Relaxed structures: HfPtSSe3

Sheets with different numbers of (100) layers were taken from layered HfPtSSe3, stacked as in the bulk. Indices refer to the conventional cell of the ordered crystal (Pm). Each sheet stands free in vacuum, and its atoms and in-plane lattice relaxed.

HfPtSSe3 (Pm), relaxed in PBE+D3(BJ) (VASP):
{"group": "Pm", "cell": {"a": 5.763, "b": 3.682, "c": 6.043, "beta": 90.87}, "sites": [["Hf", "1b", 0.0008, 0.5, 0.0461], ["Pt", "1a", 0.9908, 0, 0.4738], ["S", "1b", 0.7357, 0.5, 0.3518], ["Se", "1a", 0.3023, 0, 0.1598], ["Se", "1a", 0.7434, 0, 0.8214], ["Se", "1b", 0.2271, 0.5, 0.6471]]}

A sheet of HfPtSSe3 (Pm), 1 layer, relaxed in PBE+D3(BJ) (VASP):
6
Lattice="3.6704 0 0 0 6.0499 0 0 0 16.2653" pbc="T T F"
S 1.835 3.911 6.478
Se 0 1.069 6.56
Pt 0 3.181 7.968
Hf 1.835 5.777 8.032
Se 1.835 2.166 9.339
Se 0 5.071 9.772

A sheet of HfPtSSe3 (Pm), 2 layers, relaxed in PBE+D3(BJ) (VASP):
12
Lattice="3.6763 0 0 0 6.0411 0 0 0 22.0163" pbc="T T F"
S 1.838 3.899 6.449
Se 0 1.059 6.538
Pt 0 3.172 7.945
Hf 1.838 5.76 7.999
Se 1.838 2.156 9.307
Se 0 5.091 9.745
Se 0 1.178 12.32
S 1.838 4.006 12.276
Pt 0 3.292 13.749
Hf 1.838 5.883 13.809
Se 1.838 2.269 15.123
Se 0 5.181 15.544
